Tetragonal Sr2AgAu5Ga8 from first principles

This crystal was built from SrAg3Ga4 (P4/mmm) by replacing 83.3% of the Ag by Au in an ordered pattern.

How was it computed?
PBEsol: plane-wave DFT (VASP), gave the structure
MACE-MPA-0: machine-learned potential, relaxed for itself

Computing times, on virtual CPUs of a shared Intel Xeon server
Method | k-points | One run
PBEsol (VASP) | 6×6×6 | not given
r2SCAN (GPAW) | 6×6×6 | 11 min on 8 CPUs
MACE-MPA-0 | n/a | under 1 s on 1 CPU
One run is the wall time to compute the 16-atom cell from scratch, at fixed geometry with those k-points, plus any analysis of its bands, orbitals and charges, which differs between methods.

The density of states is a broadened average over interpolated bands, and can be 20% or more from the value at the Fermi level itself.

Where are the atoms?
The crystal is tetragonal (I4mm). Its primitive cell in extended XYZ format, in Å:
16
Lattice="-4.3506 4.3506 0 -4.3506 -4.3506 0 4.3506 0 8.5958" pbc="T T T"
Ga -4.347 -2.175 2.825
Ga -4.354 2.175 2.825
Ga -0.006 2.175 5.778
Ga 0.006 -2.175 5.778
Ga -6.526 0.003 2.825
Ga -2.175 -0.003 2.825
Ga 2.175 -0.006 5.778
Ga -2.175 0.006 5.778
Sr -4.351 0 8.579
Sr 0 0 8.579
Au 0 0 4.31
Au -4.351 0 4.31
Au -2.175 -2.175 1.37
Au -2.175 -2.175 7.22
Au -2.175 2.175 7.233
Ag -2.175 2.175 1.35

What is known of its stability?
At 0 K, MACE-MPA-0 finds no imaginary vibration in a supercell of 64 atoms.

What does the calculation predict?
Property | Method and value
Formation energy (eV/atom) | PBEsol gives −0.424, MACE-MPA-0 gives −0.421
Volume per atom (Å³) | PBEsol gives 20.34, MACE-MPA-0 gives 21.54
Bulk modulus (GPa) | MACE-MPA-0 gives 62
Density of states within 0.4 eV of E_F (states/eV per atom) | PBEsol gives 0.36

It has no band gap in PBEsol.